Relaxed structures: SiO2

One point defect at a time was put into SiO2: Si vacancy; H interstitial; Cu interstitial. The perfect cell has 24 atoms. Its lattice was held, and the atoms relaxed.

A neutral H interstitial in SiO2 (P41212), 24-atom cell, spin-polarized, relaxed in PBEsol (VASP):
25
Lattice="-5.0462 5.0462 0 -5.0462 -5.0462 0 5.0462 0 7.0361" pbc="T T T"
Si -3.539 1.498 0.012
O -3.731 -2.021 0.522
O -3.727 3.022 0.518
O -3.839 -4.555 1.213
O -3.815 0.502 1.258
Si -4.014 -1.023 1.766
Si -4.019 4.024 1.756
O -5.539 -1.21 2.277
O -0.497 -1.204 2.271
O -3.016 -1.299 3.012
O -3.017 3.732 2.995
Si -1.489 -1.489 3.518
H 1.228 1.228 3.518
Si -1.495 3.552 3.518
O -1.299 -3.016 4.025
O -1.315 2.029 4.041
O -1.204 -0.497 4.766
O -1.21 4.553 4.759
Si -1.023 -4.014 5.27
Si -1.023 1.028 5.28
O -4.545 1.231 5.779
O 0.491 1.207 5.823
O -2.024 1.319 6.518
O 3.025 1.316 6.514
Si 1.498 -3.539 7.025

A neutral Cu interstitial in SiO2 (P41212), 24-atom cell, spin-polarized, relaxed in PBEsol (VASP):
25
Lattice="-5.0462 5.0462 0 -5.0462 -5.0462 0 5.0462 0 7.0361" pbc="T T T"
Si -3.531 1.501 0.033
O -3.727 -2.016 0.515
O -3.73 3.027 0.52
O -3.846 -4.557 1.19
O -3.804 0.498 1.272
Si -4.019 -1.03 1.768
Si -4.031 4.026 1.762
O -0.52 -1.216 2.245
O -5.549 -1.201 2.274
O -3.019 -1.283 3.027
O -3.024 3.686 2.985
Cu -3.744 -3.744 3.518
Si -1.482 -1.482 3.518
Si -1.5 3.546 3.518
O -1.283 -3.019 4.009
O -1.36 2.023 4.051
O -1.216 -0.52 4.791
O -1.201 4.543 4.762
Si -1.03 -4.019 5.268
Si -1.02 1.015 5.274
O -4.548 1.242 5.764
O 0.489 1.201 5.846
O -2.019 1.316 6.516
O 3.031 1.319 6.521
Si -3.545 1.515 7.003
